Cubic Co7Ag from first principles

Co7Ag was built from Rh7Cu (Fm-3m) by replacing Cu by Ag, then replacing Rh by Co.

We optimised the atoms and lattice with plane-wave r2SCAN in our DFT code, keeping the symmetry. We then ran PBEsol+SOC (VASP) on the result. For comparison we relaxed it with the hybrid HSE06 (our DFT code) and PBEsol (our DFT code).

Computing times, on virtual CPUs of a shared AMD EPYC server
Method | k-points | One run
r2SCAN (our DFT code) | 8×8×8 | 71 s on 1 CPU
r2SCAN (VASP) | 8×8×8 | not given
PBEsol (our DFT code) | 8×8×8 | 41 s on 1 CPU
PBEsol+SOC (VASP) | 8×8×8 | not given
r2SCAN+rVV10 (our DFT code) | 8×8×8 | 41 s on 1 CPU
HSE06 (our DFT code) | 7×7×7 | 44 s on 12 CPUs
PBEsol+DMFT (w2dynamics) | 14×14×14 | not given
One run is the wall time to compute the 8-atom cell from scratch, at fixed geometry with those k-points, plus any analysis of its bands, orbitals and charges, which differs between methods. DMFT's k-points and times are for primitive cells, which can have fewer atoms, and one run covers its bands and all the iterations of its loop.

r2SCAN tends to overstate a metal's moments. HSE06 tends to make a metal's bands too wide and its moments too large, so a GGA is often nearer to measurement. The density of states is a broadened average over interpolated bands, and can be 20% or more from the value at the Fermi level itself. Bulk Co7Ag was computed with parallel spins. At its relaxed geometry under PBEsol, the lower of two antiparallel starts ends about 110 meV per magnetic atom higher, and no other order was tried.

The crystal is cubic (Fm-3m). Its primitive cell in fractional coordinates:
a, b, c = 5.092, 5.092, 5.092 Å; α, β, γ = 60°, 60°, 60°
Ag 0.5 0.5 0.5
Co 0 0 0
Co 0.5 0 0
Co 0.5 0 0.5
Co 0 0.5 0.5
Co 0 0.5 0
Co 0.5 0.5 0
Co 0 0 0.5

Property | Method and value
Formation energy (eV/atom) | r2SCAN gives 0.209, HSE06 gives −0.005, PBEsol gives 0.237
Spin moment per atom (μB) | r2SCAN gives 1.65, HSE06 gives 1.80, PBEsol gives 1.43, PBEsol+SOC gives 1.48
Volume per atom (Å³) | r2SCAN gives 11.67, HSE06 gives 12.77, PBEsol gives 11.22
Bulk modulus (GPa) | HSE06 gives 117, PBEsol gives 218
Density of states at E_F (states/eV per atom) | r2SCAN gives 0.93, HSE06 gives 0.29, PBEsol gives 1.22, PBEsol+SOC gives 1.33
Shear modulus (GPa) | PBEsol gives 98
Debye temperature from elasticity (K) | PBEsol gives 475

It has no band gap in r2SCAN, and the states at the Fermi level are mainly Co d. It has none in HSE06 either. Dynamical mean-field theory (PBEsol+DMFT in w2dynamics; U = 7.3 eV and J = 0.88 eV on Co d) describes the paramagnet at 600 K. Such results depend on U and J. The paramagnet is a metal whose quasiparticles are damped, so its mass enhancement is rough. It has a mass enhancement of 3.2 and unscreened d moments of up to 1.1 μB.

At 0 K, PBEsol finds no imaginary vibration at the zone centre. In r2SCAN it is unstable against its elements.